Monoclinic SnGeSiN4 from first principles

The starting structure is that of Ge3N4 (Fd-3m), with 1/3 of the Ge replaced by Sn and 1/3 of the Ge replaced by Si in one ordered arrangement.

VASP relaxed the cell in PBEsol, with PBE PAW potentials (N, Si, Ge_d, Sn_d), a 520 eV cutoff, Gaussian smearing of 0.02 eV. That geometry also served for the hybrid PBE0@PBE (GPAW). A copy was also relaxed with the machine-learned potential PET-OMat-S+D3(BJ).

Computing times, on virtual CPUs of a shared server
Method | k-points | One run
PBEsol (VASP) | 5×5×5 | not given
GLLB-SC (GPAW) | 5×5×5 | 3.2 min on 2 CPUs
PBE0@PBE (GPAW) | 3×3×3 | 4.9 min on 4 CPUs
PET-OMat-S+D3(BJ) | n/a | under 1 s on 1 CPU
One run is the wall time to compute the 14-atom cell from scratch, at fixed geometry with those k-points, plus any analysis of its bands, orbitals and charges, which differs between methods.

Method | Band gap (eV) | Formation energy (eV/atom) | Volume per atom (Å³) | Bulk modulus (GPa)
PBEsol | 1.11 | −0.260 | 10.45 | n/a
PBE0@PBE | 3.02 | n/a | n/a | n/a
PET-OMat-S+D3(BJ) | n/a | −0.276 | 10.49 | 220

In PBEsol the gap is direct; the valence edge is mainly N p; the conduction edge is mainly Ge s and N s.

At 0 K, PET-OMat-S+D3(BJ) finds no imaginary vibration at the zone centre.

data_SnGeSiN4
_symmetry_space_group_name_H-M 'Cm'
_symmetry_Int_Tables_number 8
_cell_length_a 10.198
_cell_length_b 5.939
_cell_length_c 5.905
_cell_angle_alpha 90
_cell_angle_beta 125.12
_cell_angle_gamma 90
loop_
_atom_site_label
_atom_site_fract_x
_atom_site_fract_y
_atom_site_fract_z
N1 0.1321 0.2375 0.1402
N2 0.3543 0 0.6033
N3 0.122 0.2269 0.6136
N4 0.3606 0 0.108
N5 0.8836 0 0.6275
N6 0.8899 0 0.1496
Si1 0.1256 0 0.3775
Si2 0.7573 0 0.2594
Ge1 0.1252 0 0.8738
Ge2 0.4932 0 0.4912
Sn1 0.3761 0.2509 0.876